Relaxed structures: Nb4TaN5

In Nb4TaN5, a fraction x of the N atoms was replaced by C. Every composition used one cell of 10 atoms with 5 of these sites, and the atoms and the lattice relaxed.

Nb4TaN5 (Amm2), relaxed in PBE (GPAW):
{"group": "Amm2", "cell": {"a": 2.881, "b": 14.769, "c": 5.117}, "sites": [["N", "2a", 0, 0, 0.463], ["N", "4d", 0, 0.0991, 0.9681], ["N", "4d", 0, 0.2002, 0.4671], ["Nb", "4e", 0.5, 0.1001, 0.6326], ["Nb", "4e", 0.5, 0.2001, 0.1343], ["Ta", "2b", 0.5, 0, 0.1328]]}
